Relaxed structures: BaSrZn2Sn2

One point defect at a time was put into BaSrZn2Sn2: Sn vacancy; Zn-on-Sn antisite. The perfect cell has 24 atoms. Its lattice was held, and the atoms relaxed.

BaSrZn2Sn2 (P-3m1), relaxed in r2SCAN+SOC:
{"group": "P-3m1", "cell": {"a": 4.65, "c": 9.568}, "sites": [["Ba", "1a", 0, 0, 0], ["Sn", "2d", "1/3", "2/3", 0.74], ["Sr", "1b", 0, 0, 0.5], ["Zn", "2d", "1/3", "2/3", 0.2658]]}

A neutral Sn vacancy in BaSrZn2Sn2 (P-3m1), 24-atom cell, relaxed in r2SCAN:
{"group": "P3m1", "cell": {"a": 9.305, "c": 9.567}, "sites": [["Ba", "1b", "1/3", "2/3", 0.0066], ["Ba", "3d", 0.3317, 0.1658, 0.9969], ["Sn", "1c", "2/3", "1/3", 0.2584], ["Sn", "3d", 0.1654, 0.3309, 0.2616], ["Sn", "3d", 0.5003, 0.0007, 0.7387], ["Sr", "1b", "1/3", "2/3", 0.4946], ["Sr", "3d", 0.333, 0.1665, 0.5018], ["Zn", "1a", 0, 0, 0.2646], ["Zn", "1c", "2/3", "1/3", 0.7383], ["Zn", "3d", 0.1681, 0.3362, 0.7378], ["Zn", "3d", 0.5008, 0.0015, 0.2624]]}

A neutral Sn vacancy in BaSrZn2Sn2 (P-3m1), 24-atom cell, relaxed in PBEsol:
{"group": "P3m1", "cell": {"a": 9.237, "c": 9.323}, "sites": [["Ba", "1b", "1/3", "2/3", 0.0061], ["Ba", "3d", 0.3317, 0.1659, 0.9966], ["Sn", "1c", "2/3", "1/3", 0.2576], ["Sn", "3d", 0.1653, 0.3307, 0.2619], ["Sn", "3d", 0.5002, 0.0005, 0.7391], ["Sr", "1b", "1/3", "2/3", 0.4956], ["Sr", "3d", 0.3327, 0.1664, 0.5025], ["Zn", "1a", 0, 0, 0.2637], ["Zn", "1c", "2/3", "1/3", 0.7384], ["Zn", "3d", 0.1661, 0.3322, 0.7367], ["Zn", "3d", 0.5008, 0.0016, 0.2627]]}

A neutral Sn vacancy in BaSrZn2Sn2 (P-3m1), 24-atom cell, relaxed in r2SCAN+SOC:
{"group": "P3m1", "cell": {"a": 9.3, "c": 9.568}, "sites": [["Ba", "1b", "1/3", "2/3", 0.0063], ["Ba", "3d", 0.3315, 0.1658, 0.9966], ["Sn", "1c", "2/3", "1/3", 0.2582], ["Sn", "3d", 0.1654, 0.3309, 0.2616], ["Sn", "3d", 0.5003, 0.0006, 0.7382], ["Sr", "1b", "1/3", "2/3", 0.4949], ["Sr", "3d", 0.333, 0.1665, 0.5019], ["Zn", "1a", 0, 0, 0.2646], ["Zn", "1c", "2/3", "1/3", 0.7388], ["Zn", "3d", 0.1677, 0.3355, 0.7388], ["Zn", "3d", 0.5008, 0.0016, 0.2618]]}

A neutral Zn-on-Sn antisite in BaSrZn2Sn2 (P-3m1), 24-atom cell, relaxed in r2SCAN:
{"group": "P3m1", "cell": {"a": 9.305, "c": 9.567}, "sites": [["Ba", "1b", "1/3", "2/3", 0.9982], ["Ba", "3d", 0.3323, 0.1661, 0.9973], ["Sn", "1c", "2/3", "1/3", 0.2573], ["Sn", "3d", 0.0022, 0.5011, 0.7389], ["Sn", "3d", 0.1663, 0.3326, 0.2595], ["Sr", "1b", "1/3", "2/3", 0.5013], ["Sr", "3d", 0.3335, 0.1668, 0.5022], ["Zn", "1a", 0, 0, 0.2725], ["Zn", "1a", 0, 0, 0.7336], ["Zn", "1c", "2/3", "1/3", 0.7347], ["Zn", "3d", 0.1588, 0.3176, 0.7344], ["Zn", "3d", 0.5001, 0.0001, 0.2684]]}

A neutral Zn-on-Sn antisite in BaSrZn2Sn2 (P-3m1), 24-atom cell, relaxed in PBEsol:
{"group": "P3m1", "cell": {"a": 9.237, "c": 9.323}, "sites": [["Ba", "1b", "1/3", "2/3", 0.999], ["Ba", "3d", 0.3316, 0.1658, 0.9968], ["Sn", "1c", "2/3", "1/3", 0.2553], ["Sn", "3d", 0.0028, 0.5014, 0.7388], ["Sn", "3d", 0.1661, 0.3321, 0.2595], ["Sr", "1b", "1/3", "2/3", 0.5008], ["Sr", "3d", 0.334, 0.167, 0.5026], ["Zn", "1a", 0, 0, 0.2758], ["Zn", "1a", 0, 0, 0.7311], ["Zn", "1c", "2/3", "1/3", 0.735], ["Zn", "3d", 0.159, 0.318, 0.7333], ["Zn", "3d", 0.5001, 0.0002, 0.2699]]}

A neutral Zn-on-Sn antisite in BaSrZn2Sn2 (P-3m1), 24-atom cell, relaxed in r2SCAN+SOC:
{"group": "P3m1", "cell": {"a": 9.3, "c": 9.568}, "sites": [["Ba", "1b", "1/3", "2/3", 0.9982], ["Ba", "3d", 0.3321, 0.1661, 0.9976], ["Sn", "1c", "2/3", "1/3", 0.2573], ["Sn", "3d", 0.0022, 0.5011, 0.7391], ["Sn", "3d", 0.1664, 0.3328, 0.2597], ["Sr", "1b", "1/3", "2/3", 0.5013], ["Sr", "3d", 0.3337, 0.1668, 0.502], ["Zn", "1a", 0, 0, 0.2724], ["Zn", "1a", 0, 0, 0.7336], ["Zn", "1c", "2/3", "1/3", 0.7352], ["Zn", "3d", 0.1587, 0.3174, 0.7344], ["Zn", "3d", 0.5, 0.0001, 0.2678]]}
